Relaxed structures: Ga5N2P3

In Ga5N2P3, every P atom was replaced by As or Sb. Each began in the structure of Ga5N2P3, and the atoms and the lattice relaxed within its symmetry.

Ga5N2P3 (R3m), relaxed in BEEF-vdW (VASP):
{"group": "R3m", "cell": {"a": 3.655, "c": 44.809}, "sites": [["Ga", "3a", 0, 0, 0.1995], ["Ga", "3a", 0, 0, 0.403], ["Ga", "3a", 0, 0, 0.5896], ["Ga", "3a", 0, 0, 0.8097], ["Ga", "3a", 0, 0, 0.9964], ["N", "3a", 0, 0, 0.1556], ["N", "3a", 0, 0, 0.5455], ["P", "3a", 0, 0, 0.3502], ["P", "3a", 0, 0, 0.7566], ["P", "3a", 0, 0, 0.9438]]}

Ga5N2P3 (R3m), relaxed in r2SCAN+D3(BJ) (our DFT code):
{"group": "R3m", "cell": {"a": 3.583, "c": 44.031}, "sites": [["Ga", "3a", 0, 0, 0.0037], ["Ga", "3a", 0, 0, 0.1899], ["Ga", "3a", 0, 0, 0.4108], ["Ga", "3a", 0, 0, 0.5969], ["Ga", "3a", 0, 0, 0.8004], ["N", "3a", 0, 0, 0.455], ["N", "3a", 0, 0, 0.8443], ["P", "3a", 0, 0, 0.0563], ["P", "3a", 0, 0, 0.2429], ["P", "3a", 0, 0, 0.6496]]}

Ga5N2P3 (R3m), relaxed in HSE06 (our DFT code):
{"group": "R3m", "cell": {"a": 3.6, "c": 44.296}, "sites": [["Ga", "3a", 0, 0, 0.1995], ["Ga", "3a", 0, 0, 0.4031], ["Ga", "3a", 0, 0, 0.5891], ["Ga", "3a", 0, 0, 0.8102], ["Ga", "3a", 0, 0, 0.9962], ["N", "3a", 0, 0, 0.1558], ["N", "3a", 0, 0, 0.545], ["P", "3a", 0, 0, 0.3504], ["P", "3a", 0, 0, 0.7572], ["P", "3a", 0, 0, 0.9435]]}

Ga5N2P3 (R3m), relaxed in HISS (our DFT code):
{"group": "R3m", "cell": {"a": 3.574, "c": 44.005}, "sites": [["Ga", "3a", 0, 0, 0.1995], ["Ga", "3a", 0, 0, 0.4031], ["Ga", "3a", 0, 0, 0.5891], ["Ga", "3a", 0, 0, 0.8101], ["Ga", "3a", 0, 0, 0.9962], ["N", "3a", 0, 0, 0.1558], ["N", "3a", 0, 0, 0.5451], ["P", "3a", 0, 0, 0.3504], ["P", "3a", 0, 0, 0.7572], ["P", "3a", 0, 0, 0.9435]]}

Ga5N2As3 (R3m), relaxed in BEEF-vdW (VASP):
{"group": "R3m", "cell": {"a": 3.771, "c": 46.396}, "sites": [["As", "3a", 0, 0, 0.0575], ["As", "3a", 0, 0, 0.2417], ["As", "3a", 0, 0, 0.6496], ["Ga", "3a", 0, 0, 0.0046], ["Ga", "3a", 0, 0, 0.1878], ["Ga", "3a", 0, 0, 0.4132], ["Ga", "3a", 0, 0, 0.5962], ["Ga", "3a", 0, 0, 0.8008], ["N", "3a", 0, 0, 0.4555], ["N", "3a", 0, 0, 0.843]]}

Ga5N2As3 (R3m), relaxed in r2SCAN+D3(BJ) (our DFT code):
{"group": "R3m", "cell": {"a": 3.677, "c": 45.309}, "sites": [["As", "3a", 0, 0, 0.0575], ["As", "3a", 0, 0, 0.2415], ["As", "3a", 0, 0, 0.6494], ["Ga", "3a", 0, 0, 0.0046], ["Ga", "3a", 0, 0, 0.1878], ["Ga", "3a", 0, 0, 0.4132], ["Ga", "3a", 0, 0, 0.5963], ["Ga", "3a", 0, 0, 0.8007], ["N", "3a", 0, 0, 0.4559], ["N", "3a", 0, 0, 0.8432]]}

Ga5N2As3 (R3m), relaxed in HSE06 (our DFT code):
{"group": "R3m", "cell": {"a": 3.697, "c": 45.582}, "sites": [["As", "3a", 0, 0, 0.0576], ["As", "3a", 0, 0, 0.2414], ["As", "3a", 0, 0, 0.6495], ["Ga", "3a", 0, 0, 0.0046], ["Ga", "3a", 0, 0, 0.1878], ["Ga", "3a", 0, 0, 0.4133], ["Ga", "3a", 0, 0, 0.5962], ["Ga", "3a", 0, 0, 0.8008], ["N", "3a", 0, 0, 0.4558], ["N", "3a", 0, 0, 0.8431]]}

Ga5N2As3 (R3m), relaxed in HISS (our DFT code):
{"group": "R3m", "cell": {"a": 3.67, "c": 45.186}, "sites": [["As", "3a", 0, 0, 0.3505], ["As", "3a", 0, 0, 0.7585], ["As", "3a", 0, 0, 0.9424], ["Ga", "3a", 0, 0, 0.1993], ["Ga", "3a", 0, 0, 0.4037], ["Ga", "3a", 0, 0, 0.587], ["Ga", "3a", 0, 0, 0.8119], ["Ga", "3a", 0, 0, 0.9955], ["N", "3a", 0, 0, 0.1569], ["N", "3a", 0, 0, 0.5443]]}

Ga5N2Sb3 (R3m), unstable to distortion according to a learned potential, relaxed in BEEF-vdW (VASP):
{"group": "R3m", "cell": {"a": 3.989, "c": 49.738}, "sites": [["Ga", "3a", 0, 0, 0.1985], ["Ga", "3a", 0, 0, 0.4044], ["Ga", "3a", 0, 0, 0.5816], ["Ga", "3a", 0, 0, 0.8171], ["Ga", "3a", 0, 0, 0.9937], ["N", "3a", 0, 0, 0.1594], ["N", "3a", 0, 0, 0.5429], ["Sb", "3a", 0, 0, 0.3506], ["Sb", "3a", 0, 0, 0.7614], ["Sb", "3a", 0, 0, 0.9404]]}

Ga5N2Sb3 (R3m), unstable to distortion according to a learned potential, relaxed in r2SCAN+D3(BJ) (our DFT code):
{"group": "R3m", "cell": {"a": 3.885, "c": 48.401}, "sites": [["Ga", "3a", 0, 0, 0.1987], ["Ga", "3a", 0, 0, 0.4045], ["Ga", "3a", 0, 0, 0.5817], ["Ga", "3a", 0, 0, 0.8171], ["Ga", "3a", 0, 0, 0.9937], ["N", "3a", 0, 0, 0.1592], ["N", "3a", 0, 0, 0.5424], ["Sb", "3a", 0, 0, 0.3508], ["Sb", "3a", 0, 0, 0.7617], ["Sb", "3a", 0, 0, 0.9404]]}

Ga5N2Sb3 (R3m), unstable to distortion according to a learned potential, relaxed in HSE06 (our DFT code):
{"group": "R3m", "cell": {"a": 3.907, "c": 48.558}, "sites": [["Ga", "3a", 0, 0, 0.1986], ["Ga", "3a", 0, 0, 0.4046], ["Ga", "3a", 0, 0, 0.5819], ["Ga", "3a", 0, 0, 0.8167], ["Ga", "3a", 0, 0, 0.9938], ["N", "3a", 0, 0, 0.1593], ["N", "3a", 0, 0, 0.5425], ["Sb", "3a", 0, 0, 0.3508], ["Sb", "3a", 0, 0, 0.7615], ["Sb", "3a", 0, 0, 0.9403]]}

Ga5N2Sb3 (R3m), unstable to distortion according to a learned potential, relaxed in HISS (our DFT code):
{"group": "R3m", "cell": {"a": 3.885, "c": 48.043}, "sites": [["Ga", "3a", 0, 0, 0.1986], ["Ga", "3a", 0, 0, 0.4048], ["Ga", "3a", 0, 0, 0.5823], ["Ga", "3a", 0, 0, 0.8161], ["Ga", "3a", 0, 0, 0.994], ["N", "3a", 0, 0, 0.1592], ["N", "3a", 0, 0, 0.5427], ["Sb", "3a", 0, 0, 0.3508], ["Sb", "3a", 0, 0, 0.7613], ["Sb", "3a", 0, 0, 0.9404]]}

Ga5N2As3 (R3m), held on the lattice of Ga5N2P3, relaxed in BEEF-vdW (VASP):
{"group": "R3m", "cell": {"a": 3.656, "c": 44.794}, "sites": [["As", "3a", 0, 0, 0.3508], ["As", "3a", 0, 0, 0.759], ["As", "3a", 0, 0, 0.9426], ["Ga", "3a", 0, 0, 0.1994], ["Ga", "3a", 0, 0, 0.4039], ["Ga", "3a", 0, 0, 0.5866], ["Ga", "3a", 0, 0, 0.8126], ["Ga", "3a", 0, 0, 0.9953], ["N", "3a", 0, 0, 0.1564], ["N", "3a", 0, 0, 0.5435]]}

Ga5N2As3 (R3m), held on the lattice of Ga5N2P3, relaxed in r2SCAN+D3(BJ) (our DFT code):
{"group": "R3m", "cell": {"a": 3.584, "c": 44.027}, "sites": [["As", "3a", 0, 0, 0.3509], ["As", "3a", 0, 0, 0.759], ["As", "3a", 0, 0, 0.9426], ["Ga", "3a", 0, 0, 0.1995], ["Ga", "3a", 0, 0, 0.4038], ["Ga", "3a", 0, 0, 0.5866], ["Ga", "3a", 0, 0, 0.8126], ["Ga", "3a", 0, 0, 0.9953], ["N", "3a", 0, 0, 0.1564], ["N", "3a", 0, 0, 0.5433]]}

Ga5N2As3 (R3m), held on the lattice of Ga5N2P3, relaxed in HSE06 (our DFT code):
{"group": "R3m", "cell": {"a": 3.6, "c": 44.299}, "sites": [["As", "3a", 0, 0, 0.3508], ["As", "3a", 0, 0, 0.7591], ["As", "3a", 0, 0, 0.9425], ["Ga", "3a", 0, 0, 0.1994], ["Ga", "3a", 0, 0, 0.4038], ["Ga", "3a", 0, 0, 0.5865], ["Ga", "3a", 0, 0, 0.8125], ["Ga", "3a", 0, 0, 0.9953], ["N", "3a", 0, 0, 0.1565], ["N", "3a", 0, 0, 0.5434]]}

Ga5N2As3 (R3m), held on the lattice of Ga5N2P3, relaxed in HISS (our DFT code):
{"group": "R3m", "cell": {"a": 3.574, "c": 44.005}, "sites": [["As", "3a", 0, 0, 0.0574], ["As", "3a", 0, 0, 0.2411], ["As", "3a", 0, 0, 0.6492], ["Ga", "3a", 0, 0, 0.0046], ["Ga", "3a", 0, 0, 0.1878], ["Ga", "3a", 0, 0, 0.4132], ["Ga", "3a", 0, 0, 0.5963], ["Ga", "3a", 0, 0, 0.8006], ["N", "3a", 0, 0, 0.4564], ["N", "3a", 0, 0, 0.8435]]}
